Relaxed structures: Ag5BiTe6

Films of Ag5BiTe6 with (010) faces were cut to different thicknesses. Each has the bulk's composition, and bare surfaces. Indices refer to the conventional cell of the ordered crystal (C2/m). On the cubic axes of the simpler crystal in which Ag and Bi aren't told apart, (010) is of the type {110}. The in-plane lattice was held at the bulk's, and all atoms relaxed.

The (010) surface of Ag5BiTe6 (C2/m), 6.2 Å film, relaxed in r2SCAN:
12
Lattice="7.2967 -0.0058 0 -2.4389 6.844 0 0 0 17.3673" pbc="T T F"
Te 5.002 1.901 6.588
Te -0.144 4.937 6.588
Ag 0 0 6.798
Ag 2.429 3.419 6.796
Bi 3.648 -0.003 8.684
Te 1.196 1.725 8.684
Ag -1.219 3.422 8.684
Te 3.662 5.113 8.684
Ag 0 0 10.569
Ag 2.429 3.419 10.572
Te 5.002 1.901 10.78
Te -0.144 4.937 10.78

The (010) surface of Ag5BiTe6 (C2/m), 6.2 Å film, relaxed in PBEsol:
12
Lattice="7.1905 0.0028 0 -2.3954 6.7226 0 0 0 17.3673" pbc="T T F"
Te 4.942 1.889 6.593
Te -0.147 4.836 6.593
Ag 0 0 6.811
Ag 2.398 3.363 6.812
Bi 3.595 0.001 8.684
Te 1.15 1.717 8.684
Ag -1.198 3.361 8.684
Te 3.645 5.008 8.684
Ag 0 0 10.556
Ag 2.398 3.363 10.555
Te 4.942 1.889 10.775
Te -0.147 4.836 10.775

The (010) surface of Ag5BiTe6 (C2/m), 12.4 Å film, relaxed in r2SCAN:
24
Lattice="7.2967 -0.0058 0 -2.4389 6.844 0 0 0 23.5655" pbc="T T F"
Te 4.815 1.901 6.431
Te 0.043 4.937 6.431
Ag 2.429 3.419 6.733
Ag 0 0 6.813
Bi 3.648 -0.003 8.364
Ag -1.219 3.422 8.52
Te 1.11 1.712 8.769
Te 3.747 5.126 8.769
Ag 0 0 10.708
Te 4.815 1.96 10.792
Ag 2.429 3.419 10.841
Te 0.043 4.878 10.792
Ag 3.648 -0.003 12.724
Te 1.262 1.456 12.773
Te 3.596 5.382 12.773
Ag -1.219 3.422 12.857
Te 4.967 1.704 14.797
Te -0.109 5.134 14.797
Ag 0 0 15.045
Bi 2.429 3.419 15.202
Ag 3.648 -0.003 16.832
Ag -1.219 3.422 16.752
Te 1.262 1.515 17.134
Te 3.595 5.323 17.134

The (010) surface of Ag5BiTe6 (C2/m), 12.4 Å film, relaxed in PBEsol:
24
Lattice="7.1905 0.0028 0 -2.3954 6.7226 0 0 0 23.5655" pbc="T T F"
Te 4.836 1.903 6.504
Te -0.041 4.822 6.504
Ag 2.398 3.363 6.819
Ag 0 0 6.911
Bi 3.595 0.001 8.41
Ag -1.198 3.361 8.603
Te 1.103 1.735 8.838
Te 3.692 4.991 8.838
Ag 0 0 10.728
Te 4.784 1.864 10.797
Te 0.011 4.861 10.797
Ag 2.398 3.363 10.861
Ag 3.595 0.001 12.705
Te 1.208 1.5 12.769
Ag -1.198 3.361 12.837
Te 3.587 5.225 12.769
Te 4.89 1.629 14.727
Te -0.094 5.096 14.727
Ag 0 0 14.963
Bi 2.398 3.363 15.156
Ag 3.595 0.001 16.746
Ag -1.198 3.361 16.654
Te 1.157 1.461 17.062
Te 3.638 5.264 17.062

The (010) surface of Ag5BiTe6 (C2/m), 18.6 Å film, relaxed in r2SCAN:
36
Lattice="7.2967 -0.0058 0 -2.4389 6.844 0 0 0 29.7637" pbc="T T F"
Te 5.015 1.747 6.398
Te -0.157 5.091 6.398
Ag 0 0 6.734
Ag 2.429 3.419 6.684
Bi 3.648 -0.003 8.332
Ag -1.219 3.422 8.486
Te 1.204 1.826 8.679
Te 3.654 5.013 8.679
Ag 0 0 10.581
Ag 2.429 3.419 10.729
Te 5.068 1.808 10.765
Te -0.21 5.031 10.765
Ag 3.648 -0.003 12.716
Te 1.36 1.54 12.69
Te 3.498 5.298 12.69
Ag -1.219 3.422 12.832
Ag 0 0 14.882
Te 5.04 1.755 14.882
Bi 2.429 3.419 14.882
Te -0.182 5.083 14.882
Ag -1.219 3.422 16.931
Ag 3.648 -0.003 17.048
Te 1.36 1.54 17.074
Te 3.498 5.298 17.074
Te 5.068 1.808 18.999
Ag 2.429 3.419 19.035
Te -0.21 5.031 18.999
Ag 0 0 19.182
Te 1.204 1.826 21.084
Te 3.654 5.013 21.084
Ag -1.219 3.422 21.278
Bi 3.648 -0.003 21.432
Ag 0 0 23.03
Ag 2.429 3.419 23.08
Te 5.015 1.747 23.366
Te -0.157 5.091 23.366

The (010) surface of Ag5BiTe6 (C2/m), 18.6 Å film, relaxed in PBEsol:
36
Lattice="7.1905 0.0028 0 -2.3954 6.7226 0 0 0 29.7637" pbc="T T F"
Te 4.913 1.799 6.533
Te -0.118 4.926 6.533
Ag 2.398 3.363 6.799
Ag 0 0 6.879
Bi 3.595 0.001 8.466
Ag -1.198 3.361 8.619
Te 1.142 1.788 8.786
Te 3.653 4.938 8.786
Ag 0 0 10.638
Ag 2.398 3.363 10.805
Te 4.892 1.806 10.856
Te -0.097 4.919 10.856
Te 1.255 1.512 12.721
Te 3.54 5.214 12.721
Ag 3.595 0.001 12.767
Ag -1.198 3.361 12.891
Ag 0 0 14.882
Te 4.935 1.659 14.882
Bi 2.398 3.363 14.882
Te -0.14 5.066 14.882
Ag -1.198 3.361 16.873
Ag 3.595 0.001 16.997
Te 1.255 1.512 17.043
Te 3.54 5.214 17.043
Te 4.892 1.806 18.907
Te -0.097 4.919 18.907
Ag 2.398 3.363 18.958
Ag 0 0 19.126
Te 1.142 1.788 20.978
Te 3.653 4.938 20.978
Ag -1.198 3.361 21.145
Bi 3.595 0.001 21.297
Ag 0 0 22.885
Ag 2.398 3.363 22.964
Te 4.913 1.799 23.23
Te -0.118 4.926 23.23
